Relaxed structures: NbMoCo4

In NbMoCo4, one Nb atom in 4 was replaced by Sc, Zr or Ta. All runs used one cell of 24 atoms, in which the atoms and the lattice relaxed.

Sc substituting for Nb in NbMoCo4 (F-43m), 1 in 4, spin-polarized, relaxed in PBEsol (VASP):
{"group": "P-43m", "cell": {"a": 6.594}, "sites": [["Co", "4e", 0.3749, 0.3749, 0.3749], ["Co", "12i", 0.1264, 0.1264, 0.3781], ["Mo", "4e", 0.2539, 0.2539, 0.7461], ["Nb", "3c", 0, 0.5, 0.5], ["Sc", "1a", 0, 0, 0]]}

Zr substituting for Nb in NbMoCo4 (F-43m), 1 in 4, spin-polarized, relaxed in PBEsol (VASP):
{"group": "P-43m", "cell": {"a": 6.604}, "sites": [["Co", "4e", 0.3749, 0.3749, 0.3749], ["Co", "12i", 0.1261, 0.1261, 0.3783], ["Mo", "4e", 0.256, 0.256, 0.744], ["Nb", "3c", 0, 0.5, 0.5], ["Zr", "1a", 0, 0, 0]]}

Ta substituting for Nb in NbMoCo4 (F-43m), 1 in 4, relaxed in PBEsol (VASP):
{"group": "P-43m", "cell": {"a": 6.581}, "sites": [["Co", "4e", 0.3753, 0.3753, 0.3753], ["Co", "12i", 0.1246, 0.1246, 0.3749], ["Mo", "4e", 0.2501, 0.2501, 0.7499], ["Nb", "3c", 0, 0.5, 0.5], ["Ta", "1a", 0, 0, 0]]}

Ta substituting for Nb in NbMoCo4 (F-43m), 1 in 4, relaxed in r2SCAN (GPAW):
{"group": "P-43m", "cell": {"a": 6.625}, "sites": [["Co", "4e", 0.3754, 0.3754, 0.3754], ["Co", "12i", 0.1245, 0.1245, 0.3749], ["Mo", "4e", 0.25, 0.25, 0.75], ["Nb", "3c", 0, 0.5, 0.5], ["Ta", "1a", 0, 0, 0]]}
